Relaxed structures: Cu3Zn

In Cu3Zn, every Zn atom was replaced by Mn, Ga or Cd. Each began in the structure of Cu3Zn, and the atoms and the lattice relaxed within its symmetry.

Cu3Ga (Pmmm), relaxed in PBEsol (GPAW) (doubtful):
{"group": "Pmmm", "cell": {"a": 2.638, "b": 3.589, "c": 5.182}, "sites": [["Cu", "1h", 0.5, 0.5, 0.5], ["Cu", "2q", 0, 0, 0.2566], ["Ga", "1f", 0.5, 0.5, 0]]}

Cu3Cd (Pmmm), unstable to distortion according to a learned potential, relaxed in PBEsol (GPAW):
{"group": "Pmmm", "cell": {"a": 2.904, "b": 3.055, "c": 6.04}, "sites": [["Cd", "1f", 0.5, 0.5, 0], ["Cu", "1h", 0.5, 0.5, 0.5], ["Cu", "2q", 0, 0, 0.2843]]}

Cu3Mn (Pmmm), held on the lattice of Cu3Zn, spin-polarized, relaxed in PBEsol (GPAW):
{"group": "Pmmm", "cell": {"a": 2.587, "b": 3.597, "c": 5.112}, "sites": [["Cu", "1h", 0.5, 0.5, 0.5], ["Cu", "2q", 0, 0, 0.2548], ["Mn", "1f", 0.5, 0.5, 0]]}
